Hexagonal V3Se4Te2 from first principles

This crystal was modelled from Mo3Se4Te2 (P-6m2) by replacing Mo by V.

r2SCAN+D3(BJ): meta-GGA DFT (VASP), gave the structure
HSE06+D3(BJ): hybrid DFT (VASP), at the r2SCAN+D3(BJ) geometry
rev-vdW-DF2: plane-wave DFT (VASP), relaxed for itself
PBEsol+SOC: plane-wave DFT (VASP), at the r2SCAN+D3(BJ) geometry

Computing times, on virtual CPUs of a shared Intel Xeon server
Method | k-points | One run
r2SCAN+D3(BJ) (VASP) | 11×11×2 | not given
r2SCAN+D3(BJ) (GPAW) | 11×11×2 | 4 min on 8 CPUs
rev-vdW-DF2 (VASP) | 11×11×2 | not given
PBEsol+SOC (VASP) | 11×11×2 | not given
mTASK (VASP) | 11×11×2 | not given
HSE06+D3(BJ) (VASP) | 10×10×2 | not given
HSEsol (VASP) | 6×6×1 | not given
One run is the wall time to compute the 9-atom cell from scratch, at fixed geometry with those k-points, plus any analysis of its bands, orbitals and charges, which differs between methods. HSE06+D3(BJ) (VASP) takes its exact exchange from every second k-point along each axis.

A machine-learned potential finds that this structure, once disturbed, distorts and gains at least 12 meV per atom. r2SCAN+D3(BJ) tends to overstate a metal's moments. HSE06+D3(BJ) tends to make a metal's bands too wide and its moments too large, so a GGA is often nearer to measurement. The density of states is a broadened average over interpolated bands, and can be 20% or more from the value at the Fermi level itself. The spins were started parallel, and another order may lie lower.

Property | r2SCAN+D3(BJ) | HSE06+D3(BJ) | rev-vdW-DF2 | PBEsol+SOC
Formation energy (eV/atom) | −0.653 | n/a | −0.544 | n/a
Spin moment per atom (μB) | 0.35 | 0.36 | 0.30 | 0.29
Volume per atom (Å³) | 22.69 | n/a | 22.18 | n/a
Density of states at E_F (states/eV per atom) | 0.19 | 0.10 | 0.62 | 0.60

It has no band gap in r2SCAN+D3(BJ), and the states at the Fermi level are mainly V d. It has none in HSE06+D3(BJ) either.

The crystal is hexagonal (P-6m2). Its primitive cell in fractional coordinates:
a, b, c = 3.415, 3.415, 20.223 Å; α, β, γ = 90°, 90°, 120°
Se 0 0 0.2538
Se 0 0 0.7462
Se 0 0 0.4081
Se 0 0 0.5919
V 0 0 0
V 0.3333 0.6667 0.331
V 0.3333 0.6667 0.669
Te 0.3333 0.6667 0.0888
Te 0.3333 0.6667 0.9112